Computed properties of Cu2GaBiO6 (R3)

Cu2GaBiO6 was modelled from Mg2GaBiO6 (R3) by replacing Mg by Cu.

How was it computed?
Structure relaxed by r2SCAN in our DFT code. Relaxed separately: PBEsol (our DFT code), the machine-learned potential SevenNet-0 and the hybrid HSE06 (our DFT code).

Computing times, on virtual CPUs of a shared AMD EPYC server
Method | k-points | One run
r2SCAN (our DFT code) | 7×7×7 | 1.7 min on 1 CPU
PBEsol (our DFT code) | 7×7×7 | 56 s on 1 CPU
rSCAN (VASP) | 7×7×7 | not given
HSE06 (our DFT code) | 7×7×7 | 2.2 min on 6 CPUs
SevenNet-0 | n/a | under 1 s on 1 CPU
PBEsol+DMFT (w2dynamics) | 8×8×8 | not given
One run is the wall time to compute the 10-atom cell from scratch, at fixed geometry with those k-points, plus any analysis of its bands, orbitals and charges, which differs between methods. DMFT's k-points and times are for primitive cells, which can have fewer atoms, and one run covers its bands and all the iterations of its loop.

What does the calculation predict?
Property | r2SCAN | PBEsol | SevenNet-0 | HSE06
Formation energy (eV/atom) | −1.010 | −0.951 | n/a | −0.666
Volume per atom (Å³) | 10.82 | 10.79 | 11.23 | 10.76
Bulk modulus (GPa) | n/a | 144 | 135 | n/a
Shear modulus (GPa) | n/a | 42 | 33 | n/a
Debye temperature from elasticity (K) | n/a | 355 | 315 | n/a
Highest TO phonon at Γ (cm⁻¹) | 525 | 514 | 475 | n/a

It has no band gap in r2SCAN. The hybrid HSE06 in the program VASP has no result, as it failed a test of convergence. Dynamical mean-field theory (PBEsol+DMFT in w2dynamics; U = 9.4 eV and J = 0.98 eV on Cu d; a static U of 8 eV on O p) describes the paramagnet at 600 K. Such results depend on U and J, and some true Mott insulators stay metals. The paramagnet is a Fermi liquid. It has a mass enhancement of 1.5 and no large unscreened d moment.

What is known of its stability?
At 0 K, r2SCAN finds no imaginary vibration at the zone centre.

Where are the atoms?
data_Cu2GaBiO6
_symmetry_space_group_name_H-M 'R3'
_symmetry_Int_Tables_number 146
_cell_length_a 5.204
_cell_length_b 5.204
_cell_length_c 13.837
_cell_angle_alpha 90
_cell_angle_beta 90
_cell_angle_gamma 120
loop_
_atom_site_label
_atom_site_fract_x
_atom_site_fract_y
_atom_site_fract_z
O1 0.3148 0.3083 0.1114
O2 0.087 0.355 0.2716
Cu1 0 0 0.1997
Cu2 0 0 0.7053
Ga1 0 0 0.4994
Bi1 0 0 0.9874

Ga has 6 O at 1.97 to 2.08 Å; Cu has 6 O at 1.94 to 2.04 Å; Bi has 6 O at 2.24 to 2.36 Å.